Relaxed structures: Sr3Ir2Ga4

In Sr3Ir2Ga4, one Sr atom in 12 (15-fold site) was replaced by Ba or La. All runs used one cell of 36 atoms, in which the atoms and the lattice relaxed.

Sr3Ir2Ga4 (C2/m), relaxed in r2SCAN:
{"group": "C2/m", "cell": {"a": 11.532, "b": 4.442, "c": 8.671, "beta": 106.27}, "sites": [["Ga", "4i", 0.1273, 0, 0.4105], ["Ga", "4i", 0.2266, 0.5, 0.0762], ["Ir", "4i", 0.1901, 0.5, 0.3431], ["Sr", "2a", 0, 0, 0], ["Sr", "4i", 0.1102, 0.5, 0.6891]]}

Sr3Ir2Ga4 (C2/m), relaxed in PBEsol:
{"group": "C2/m", "cell": {"a": 11.164, "b": 4.471, "c": 8.469, "beta": 103.57}, "sites": [["Ga", "4i", 0.1164, 0, 0.4092], ["Ga", "4i", 0.2224, 0.5, 0.0807], ["Ir", "4i", 0.1939, 0.5, 0.3594], ["Sr", "2a", 0, 0, 0], ["Sr", "4i", 0.1107, 0.5, 0.6925]]}

Sr3Ir2Ga4 (C2/m), relaxed in HSE06:
{"group": "C2/m", "cell": {"a": 11.456, "b": 4.502, "c": 8.558, "beta": 103.56}, "sites": [["Ga", "4i", 0.1231, 0, 0.4042], ["Ga", "4i", 0.223, 0.5, 0.0832], ["Ir", "4i", 0.1964, 0.5, 0.3609], ["Sr", "2a", 0, 0, 0], ["Sr", "4i", 0.1086, 0.5, 0.6907]]}

Ba substituting for Sr (15-fold site) in Sr3Ir2Ga4 (C2/m), 1 in 12, relaxed in r2SCAN:
36
Lattice="0 8.8501 0 2.4128 -4.425 -8.4228 -11.6436 0 0.2366" pbc="T T T"
Sr -3.407 -2.135 -8.296
Sr -3.407 2.135 -8.296
Ga -0.882 0 -7.791
Ga -1.01 4.425 -7.721
Ga -6.811 -2.205 -7.613
Ga -6.811 2.205 -7.613
Sr 0.386 -2.205 -5.784
Sr 0.386 2.205 -5.784
Ir -2.126 0 -5.687
Ba -5.325 4.425 -5.664
Sr -5.478 0 -5.639
Ir -7.843 -2.205 -5.359
Ir -7.843 2.205 -5.359
Ir -1.959 4.425 -5.421
Ga -2.777 -2.17 -4.787
Ga -8.762 0 -4.803
Ga -2.777 2.17 -4.787
Ga -8.698 4.425 -4.755
Ga -0.673 0 -3.517
Ga -0.426 4.425 -3.431
Ga -6.353 2.221 -3.279
Ga -6.353 6.63 -3.279
Ir -7.26 0 -2.757
Ir -1.312 2.239 -2.713
Ir -1.312 6.611 -2.713
Ir -7.227 4.425 -2.645
Sr -3.841 0 -2.507
Sr -3.742 4.425 -2.543
Sr -9.599 2.204 -2.425
Sr -9.599 6.646 -2.425
Ga -2.5 2.182 -0.556
Ga -2.5 6.669 -0.556
Ga -8.267 0 -0.502
Ga -8.336 4.425 -0.45
Sr -0.035 0 -0.077
Sr -0.026 4.425 -0.056

Ba substituting for Sr (15-fold site) in Sr3Ir2Ga4 (C2/m), 1 in 12, relaxed in PBEsol:
36
Lattice="0 8.9572 0 2.0873 -4.4786 -8.226 -11.2271 0 -0.0996" pbc="T T T"
Sr -3.524 -2.208 -8.275
Sr -3.524 2.208 -8.275
Ga -6.856 -2.189 -7.648
Ga -1.181 0 -7.604
Ga -6.856 2.189 -7.648
Ga -1.22 4.479 -7.594
Ba -5.367 4.479 -5.796
Sr 0.207 -2.241 -5.707
Sr -5.4 0 -5.738
Sr 0.207 2.241 -5.707
Ir -7.717 -2.237 -5.34
Ir -2.084 0 -5.328
Ir -7.717 2.237 -5.34
Ir -2.057 4.479 -5.274
Ga -8.692 0 -4.992
Ga -3.016 -2.226 -4.871
Ga -3.016 2.226 -4.871
Ga -8.691 4.479 -4.937
Ga -0.48 0 -3.373
Ga -6.086 2.237 -3.397
Ga -0.416 4.479 -3.376
Ga -6.086 6.72 -3.397
Ir -7.063 0 -3.069
Ir -7.051 4.479 -3.005
Ir -1.397 2.252 -2.938
Ir -1.397 6.705 -2.938
Sr -3.736 0 -2.568
Sr -9.339 2.239 -2.621
Sr -3.712 4.479 -2.576
Sr -9.339 6.718 -2.621
Ga -7.939 0 -0.786
Ga -2.356 2.222 -0.678
Ga -7.968 4.479 -0.725
Ga -2.356 6.735 -0.678
Sr -0.058 4.479 -0.054
Sr -0.004 0 -0.02

Ba substituting for Sr (15-fold site) in Sr3Ir2Ga4 (C2/m), 1 in 12, relaxed in HSE06:
36
Lattice="0 9.019 0 2.1267 -4.5095 -8.3102 -11.5287 0 -0.1291" pbc="T T T"
Sr -9.389 4.51 -8.425
Ga -7.055 -2.184 -7.717
Ga -1.226 0 -7.667
Ga -7.055 2.184 -7.717
Ga -1.266 4.51 -7.66
Ba -5.515 4.51 -5.855
Sr 0.221 -2.243 -5.754
Sr -5.525 0 -5.792
Sr 0.221 2.243 -5.754
Ir -7.918 -2.263 -5.402
Ir -2.13 0 -5.377
Ir -7.918 2.263 -5.402
Ir -2.086 4.51 -5.324
Ga -8.823 0 -5.137
Ga -3.02 -2.247 -4.975
Ga -3.02 2.247 -4.975
Ga -8.876 4.51 -5.03
Ga -6.349 2.258 -3.41
Ga -0.496 4.51 -3.394
Ga -6.349 6.761 -3.41
Ga -0.608 0 -3.349
Ir -7.285 0 -3.137
Ir -7.284 4.51 -3.069
Ir -1.467 2.275 -2.99
Ir -1.467 6.744 -2.99
Sr -9.617 2.248 -2.686
Sr -9.617 6.771 -2.686
Sr -3.869 0 -2.622
Sr -3.821 4.51 -2.63
Ga -8.146 0 -0.844
Ga -8.182 4.51 -0.771
Ga -2.418 2.226 -0.717
Ga -2.418 6.793 -0.717
Sr -5.755 2.293 -0.066
Sr -0.077 4.51 -0.079
Sr -5.755 6.726 -0.066

La substituting for Sr (15-fold site) in Sr3Ir2Ga4 (C2/m), 1 in 12, relaxed in r2SCAN:
36
Lattice="0 8.9091 0 2.2281 -4.4546 -8.3144 -11.449 0 0.0353" pbc="T T T"
Sr -3.476 -2.244 -8.263
Sr -3.476 2.244 -8.263
Sr -9.218 4.455 -8.273
Ga -6.789 -2.21 -7.66
Ga -6.789 2.21 -7.66
Ga -1.092 0 -7.646
Ga -1.082 4.455 -7.646
Sr 0.26 -2.209 -5.722
Sr -5.414 0 -5.735
Sr 0.26 2.209 -5.722
La -5.541 4.455 -5.692
Ir -7.745 -2.28 -5.381
Ir -2.1 0 -5.389
Ir -7.745 2.28 -5.381
Ir -2.143 4.455 -5.418
Ga -3.029 -2.228 -4.87
Ga -8.616 0 -4.935
Ga -3.029 2.228 -4.87
Ga -8.813 4.455 -4.876
Ga -0.549 0 -3.372
Ga -6.195 2.215 -3.368
Ga -0.528 4.455 -3.43
Ga -6.195 6.694 -3.368
Ir -7.147 4.455 -2.974
Ir -7.134 0 -2.869
Ir -1.434 2.234 -2.888
Ir -1.434 6.676 -2.888
Sr -9.487 2.2 -2.562
Sr -9.487 6.709 -2.562
Sr -3.795 0 -2.548
Sr -3.773 4.455 -2.539
Ga -8.099 4.455 -0.682
Ga -8.098 0 -0.591
Ga -2.409 2.228 -0.624
Ga -2.409 6.681 -0.624
Sr 0.004 4.455 -0.047

La substituting for Sr (15-fold site) in Sr3Ir2Ga4 (C2/m), 1 in 12, relaxed in PBEsol:
36
Lattice="0 8.9584 0 2.0392 -4.4792 -8.2118 -11.0748 0 -0.125" pbc="T T T"
Sr -9.023 4.479 -8.312
Sr -3.475 -2.261 -8.234
Sr -3.475 2.261 -8.234
Ga -6.706 -2.226 -7.668
Ga -6.706 2.226 -7.668
Ga -1.203 0 -7.569
Ga -1.181 4.479 -7.567
Sr -5.327 0 -5.792
Sr 0.169 -2.216 -5.698
Sr 0.169 2.216 -5.698
La -5.435 4.479 -5.737
Ir -7.586 -2.289 -5.373
Ir -7.586 2.289 -5.373
Ir -2.116 0 -5.288
Ir -2.172 4.479 -5.321
Ga -8.501 0 -5.01
Ga -3.106 -2.237 -4.858
Ga -3.106 2.237 -4.858
Ga -8.693 4.479 -4.935
Ga -5.948 2.223 -3.446
Ga -0.457 4.479 -3.428
Ga -5.948 6.735 -3.446
Ga -0.49 0 -3.349
Ir -6.934 4.479 -3.13
Ir -6.936 0 -3.026
Ir -1.425 2.249 -2.973
Ir -1.425 6.71 -2.973
Sr -9.214 2.212 -2.644
Sr -9.214 6.746 -2.644
Sr -3.702 0 -2.549
Sr -3.679 4.479 -2.537
Ga -7.796 4.479 -0.814
Ga -7.803 0 -0.722
Ga -2.29 2.238 -0.679
Ga -2.29 6.721 -0.679
Sr 0.011 4.479 -0.043

La substituting for Sr (15-fold site) in Sr3Ir2Ga4 (C2/m), 1 in 12, relaxed in HSE06:
36
Lattice="0 8.9804 0 2.1152 -4.4902 -8.3085 -11.4057 0 -0.1086" pbc="T T T"
Sr -9.26 4.49 -8.357
Sr -3.572 -2.263 -8.338
Sr -3.572 2.263 -8.338
Ga -6.877 -2.216 -7.727
Ga -6.877 2.216 -7.727
Ga -1.225 0 -7.642
Ga -1.202 4.49 -7.642
Sr -5.437 0 -5.825
La -5.609 4.49 -5.776
Sr 0.195 -2.214 -5.742
Sr 0.195 2.214 -5.742
Ir -7.782 -2.303 -5.432
Ir -7.782 2.303 -5.432
Ir -2.157 4.49 -5.372
Ir -2.149 0 -5.348
Ga -8.632 0 -5.101
Ga -3.097 -2.255 -4.956
Ga -3.097 2.255 -4.956
Ga -8.871 4.49 -4.97
Ga -6.21 2.237 -3.448
Ga -0.513 4.49 -3.437
Ga -6.21 6.743 -3.448
Ga -0.61 0 -3.323
Ir -7.16 4.49 -3.126
Ir -7.153 0 -3.039
Ir -1.487 2.263 -3.003
Ir -1.487 6.718 -3.003
Sr -9.497 2.206 -2.677
Sr -9.497 6.775 -2.677
Sr -3.838 0 -2.599
Sr -3.786 4.49 -2.588
Ga -8.068 4.49 -0.823
Ga -8.046 0 -0.731
Ga -2.37 2.233 -0.704
Ga -2.37 6.748 -0.704
Sr -0.001 4.49 -0.064
